Computed properties of ZnHg4Se2Te3 (C2/m)

This crystal was built from CdHg4Se2Te3 (C2/m; itself made from HgTe by substitution) by replacing Cd by Zn.

Method
Structure relaxed by PBEsol in the program VASP. Relaxed separately: the machine-learned potential SevenNet-0.

Computing times, on virtual CPUs of a shared Intel Xeon server
Method | k-points | One run
PBEsol (VASP) | 9×9×9 | 2.5 min on 12 CPUs
r2SCAN (VASP) | 9×9×9 | 6.6 min on 16 CPUs
SevenNet-0 | n/a | under 1 s on 1 CPU
One run is the wall time to compute the 10-atom cell from scratch, at fixed geometry with those k-points, plus any analysis of its bands, orbitals and charges, which differs between methods.

A machine-learned potential finds that this structure, once disturbed, distorts and gains at least 77 meV per atom. The density of states is a broadened average over interpolated bands, and can be 20% or more from the value at the Fermi level itself.

Structure
The crystal is monoclinic (C2/m). Its primitive cell in POSCAR format:
ZnHg4Se2Te3
1.0
0 -4.1082 0
-6.8061 2.0541 0.0153
-1.8364 2.0541 -8.8185
Se Zn Te Hg
2 1 3 4
Direct
0.9029 0.722 0.0838
0.0971 0.278 0.9162
0.5 0 0
0.6897 0.1016 0.2777
0.3103 0.8984 0.7223
0.5 0.5 0.5
0.0988 0.8075 0.3901
0.3064 0.4311 0.1817
0.6936 0.5689 0.8183
0.9012 0.1925 0.6099

Stability
At 0 K, SevenNet-0 finds it unstable, with imaginary vibration at the zone centre (down to 87i cm⁻¹).

Properties
Property | Method and value
Formation energy (eV/atom) | PBEsol gives −0.105, SevenNet-0 gives −0.102
Volume per atom (Å³) | PBEsol gives 24.67, SevenNet-0 gives 26.72
Density of states at E_F (states/eV per atom) | PBEsol gives 0.48

It has no band gap in PBEsol, and the states at the Fermi level are mainly Te p and Se p.